Computed properties of Sc2Pd6B (Fm-3m)

Sc2Pd6B was built from Sc2Ni6B (Fm-3m) by replacing Ni by Pd.

How was it computed?
The geometry is from r2SCAN (our DFT code, 500 eV cutoff) under symmetry constraints. Values from the hybrid HSE06 (our DFT code), PBEsol (VASP) and the machine-learned potential SevenNet-0 follow a separate relaxation.

Computing times, on virtual CPUs of a shared AMD EPYC server
Method | k-points | One run
r2SCAN (our DFT code) | 7×7×7 | 32 s on 1 CPU
r2SCAN (VASP) | 7×7×7 | not given
PBEsol (VASP) | 7×7×7 | not given
v2-sregTM (VASP) | 7×7×7 | not given
r2SCAN (our DFT code, second run) | 7×7×7 | 23 s on 1 CPU
HSE06 (our DFT code) | 7×7×7 | 35 s on 8 CPUs
SevenNet-0 | n/a | under 1 s on 1 CPU
One run is the wall time to compute the 9-atom cell from scratch, at fixed geometry with those k-points, plus any analysis of its bands, orbitals and charges, which differs between methods.

HSE06 tends to make a metal's bands too wide and its moments too large, so a GGA is often nearer to measurement. The density of states is a broadened average over interpolated bands, and can be 20% or more from the value at the Fermi level itself. A review of the runs doubts the density of states, as the average over energy may be far from the value at the Fermi level itself, and can even change the other way.

Where are the atoms?
{"space_group": "Fm-3m (No. 225)", "abc_angstrom": [8.138, 8.138, 8.138], "angles": [90, 90, 90], "sites": [["B", "4a", 0, 0, 0], ["Sc", "8c", 0.25, 0.25, 0.25], ["Pd", "24e", 0, 0, 0.2567]]}

What does the calculation predict?
Property | r2SCAN | HSE06 | PBEsol | SevenNet-0
Formation energy (eV/atom) | −0.818 | −0.967 | −0.812 | −0.833
Volume per atom (Å³) | 14.97 | 14.98 | 14.67 | 15.33
Bulk modulus (GPa) | n/a | n/a | n/a | 151
Density of states at E_F (states/eV per atom) | 0.68 | 0.62 | 0.71 | n/a
Highest phonon at Γ (cm⁻¹) | n/a | 550 | n/a | 379

It has no band gap in r2SCAN. It has none in HSE06 either.

What is known of its stability?
At 0 K, LDA in our DFT code finds it unstable against strain, though HSE06 finds no imaginary vibration at the zone centre.